Crystal record: Sr2ZrVO6 (P4/mmm)

The starting structure is that of SrVO3 (Pm-3m), with 1/2 of the V replaced by Zr in one ordered arrangement.

Method
We optimised the atoms and lattice with plane-wave PBE in our DFT code, keeping the symmetry. We then ran LAK (VASP) on the result. For comparison we relaxed it with the machine-learned potential PET-OMat-S.

Computing times, on virtual CPUs of a shared Intel Xeon (Granite Rapids) server
Method | k-points | One run
PBE (our DFT code) | 6×6×9 | 52 s on 1 CPU
LAK (VASP) | 6×6×9 | not given
HSE06 (our DFT code) | 4×4×5 | 2.4 min on 4 CPUs
PET-OMat-S | n/a | under 1 s on 1 CPU
One run is the wall time to compute the 10-atom cell from scratch, at fixed geometry with those k-points, plus any analysis of its bands, orbitals and charges, which differs between methods.

A machine-learned potential finds that this structure, once disturbed, distorts and gains at least 18 meV per atom. Bulk Sr2ZrVO6 was computed with parallel spins. At its relaxed geometry under PBE, the lower of two antiparallel starts ends within 15 meV per magnetic atom, so the true order is left open.

Structure
The crystal is tetragonal (P4/mmm). Its primitive cell in JSON:
{"lattice_angstrom": [[-5.6696, 0.0, 0.0], [0.0, -5.6696, 0.0], [0.0, 0.0, 4.0563]], "species": ["O", "O", "O", "O", "O", "O", "V", "Sr", "Sr", "Zr"], "fractional": [[0.7599, 0.7599, 0.5], [0.7599, 0.2401, 0.5], [0.5, 0.5, 0.0], [0.2401, 0.2401, 0.5], [0.2401, 0.7599, 0.5], [0.0, 0.0, 0.0], [0.0, 0.0, 0.5], [0.0, 0.5, 0.0], [0.5, 0.0, 0.0], [0.5, 0.5, 0.5]]}

Properties
Property | Method and value
Formation energy (eV/atom) | PBE gives −2.949
Spin moment per atom (μB) | PBE gives 0.10, LAK gives 0.10
Volume per atom (Å³) | PBE gives 13.04, PET-OMat-S gives 13.24
Bulk modulus (GPa) | PBE gives 163

It has no band gap in PBE, and the states at the Fermi level are mainly V d.

Stability
At 0 K, PBE finds it unstable, with imaginary vibration at the zone centre (down to 210i cm⁻¹).